Relaxed structures: Na6S2O8FCl

One point defect at a time was put into Na6S2O8FCl: S vacancy; Cl-on-S antisite; Na interstitial. The perfect cell has 36 atoms. Its lattice was held, and the atoms relaxed.

Na6S2O8FCl (Fm-3m), relaxed in PBEsol (Quantum ESPRESSO):
{"group": "Fm-3m", "cell": {"a": 10.097}, "sites": [["Cl", "4b", 0, 0, 0.5], ["F", "4a", 0, 0, 0], ["Na", "24e", 0, 0, 0.2229], ["O", "32f", 0.1647, 0.1647, 0.1647], ["S", "8c", 0.25, 0.25, 0.25]]}

A neutral S vacancy in Na6S2O8FCl (Fm-3m), 36-atom cell, spin-polarized, relaxed in PBEsol (Quantum ESPRESSO):
{"group": "P-4m2", "cell": {"a": 7.14, "c": 10.097}, "sites": [["Cl", "2g", 0, 0.5, 0.746], ["F", "2g", 0, 0.5, 0.2431], ["Na", "2g", 0, 0.5, 0.0202], ["Na", "2g", 0, 0.5, 0.4695], ["Na", "8l", 0.2224, 0.2732, 0.2467], ["O", "4j", 0, 0.1461, 0.0721], ["O", "4j", 0, 0.1704, 0.4143], ["O", "4k", 0.3291, 0.5, 0.0851], ["O", "4k", 0.3294, 0.5, 0.4144], ["S", "1b", 0.5, 0.5, 0], ["S", "1c", 0.5, 0.5, 0.5], ["S", "1d", 0, 0, 0.5]]}

A neutral Cl-on-S antisite in Na6S2O8FCl (Fm-3m), 36-atom cell, spin-polarized, relaxed in PBEsol (Quantum ESPRESSO):
{"group": "P-4m2", "cell": {"a": 7.14, "c": 10.097}, "sites": [["Cl", "1a", 0, 0, 0], ["Cl", "2g", 0, 0.5, 0.7488], ["F", "2g", 0, 0.5, 0.2525], ["Na", "2g", 0, 0.5, 0.027], ["Na", "2g", 0, 0.5, 0.4736], ["Na", "8l", 0.2257, 0.279, 0.2531], ["O", "4j", 0, 0.1708, 0.4149], ["O", "4j", 0, 0.1845, 0.0931], ["O", "4k", 0.3294, 0.5, 0.4149], ["O", "4k", 0.3296, 0.5, 0.0856], ["S", "1b", 0.5, 0.5, 0], ["S", "1c", 0.5, 0.5, 0.5], ["S", "1d", 0, 0, 0.5]]}

A neutral Na interstitial in Na6S2O8FCl (Fm-3m), 36-atom cell, spin-polarized, relaxed in PBEsol (Quantum ESPRESSO):
37
Lattice="0 -5.0486 -5.0486 0 -5.0486 5.0486 -10.0972 0 0" pbc="T T T"
O -1.774 -3.586 -3.234
O -8.285 -3.454 -3.212
Na -10.053 -5.049 -2.753
S -2.513 -2.565 -2.432
S -7.463 -2.495 -2.401
Na -4.955 -5.028 -2.21
O -3.266 -6.708 -1.609
O -6.728 -6.638 -1.603
O -6.483 -3.248 -1.585
O -1.554 -1.763 -1.62
O -3.454 -3.282 -1.536
O -8.356 -1.684 -1.536
F -10.077 -10 0.045
Cl -5.025 -10.014 0.045
Na -0.751 -7.802 0.048
Na -4.893 -7.27 0.045
Na -8.233 -7.154 0.044
Cl -9.996 -5.085 0.042
F -4.984 -5.045 0.045
Na -2.746 -4.948 0.041
Na -7.156 -4.679 0.047
Na -4.953 -2.663 0.045
Na -10.046 -2.26 0.046
Na -2.264 -0.2 0.045
Na -7.798 -0.06 0.045
O -3.446 -3.282 1.62
O -8.353 -1.684 1.626
O -3.262 -6.706 1.695
O -6.729 -6.638 1.694
O -6.479 -3.247 1.676
O -1.55 -1.758 1.715
Na -4.951 -5.029 2.299
S -2.51 -2.564 2.521
S -7.46 -2.495 2.492
Na -10.055 -5.049 2.843
O -1.772 -3.584 3.326
O -8.282 -3.455 3.302
